Crystal record: ScNb2Mn3 (P4/mmm)

This crystal was modelled from TaNb2Mn3 (P4/mmm) by replacing Ta by Sc.

r2SCAN: meta-GGA DFT (our DFT code), gave the structure
HSE06: hybrid DFT (our DFT code), relaxed for itself
PBEsol: plane-wave DFT (our DFT code), relaxed for itself

Computing times, on virtual CPUs of a shared AMD EPYC server
Method | k-points | One run
r2SCAN (our DFT code) | 13×13×4 | 1.7 min on 1 CPU
PBEsol (our DFT code) | 13×13×4 | 85 s on 1 CPU
r2SCAN+SOC (VASP) | 13×13×4 | not given
r2SCAN (our DFT code, second run) | 13×13×4 | 75 s on 1 CPU
MS-PBEl (VASP) | 13×13×4 | not given
HSE06 (our DFT code) | 11×11×3 | 62 s on 8 CPUs
One run is the wall time to compute the 6-atom cell from scratch, at fixed geometry with those k-points, plus any analysis of its bands, orbitals and charges, which differs between methods.

r2SCAN tends to overstate a metal's moments. The formation energy's elemental references include antiferromagnetic fcc Mn. HSE06 tends to make a metal's bands too wide and its moments too large, so a GGA is often nearer to measurement. The density of states is a broadened average over interpolated bands, and can be 20% or more from the value at the Fermi level itself. Bulk ScNb2Mn3 was computed with parallel spins. At its relaxed geometry under PBEsol, one antiparallel start ends within 15 meV per magnetic atom, so the true order is left open. That test may not hold for r2SCAN, which finds much larger moments.

The crystal is tetragonal (P4/mmm). Its primitive cell in JSON:
{"lattice_angstrom": [[3.2786, 0.0, 0.0], [0.0, 3.2786, 0.0], [0.0, 0.0, 9.6164]], "species": ["Mn", "Mn", "Mn", "Nb", "Nb", "Sc"], "fractional": [[0.5, 0.5, 0.5], [0.5, 0.5, 0.2046], [0.5, 0.5, 0.7954], [0.0, 0.0, 0.3359], [0.0, 0.0, 0.6641], [0.0, 0.0, 0.0]]}

Property | r2SCAN | HSE06 | PBEsol
Formation energy (eV/atom) | 0.022 | 0.140 | −0.074
Spin moment per atom (μB) | 1.09 | 1.17 | 0.20
Volume per atom (Å³) | 17.23 | 18.44 | 14.30
Bulk modulus (GPa) | n/a | n/a | 175
Density of states at E_F (states/eV per atom) | 0.82 | 0.57 | 0.91
Shear modulus (GPa) | n/a | n/a | 69

It has no band gap in r2SCAN, and the states at the Fermi level are mainly Mn d, Nb d and Sc d. It has none in HSE06 either.

At 0 K, r2SCAN finds no imaginary vibration at the zone centre. In r2SCAN it is unstable against its elements.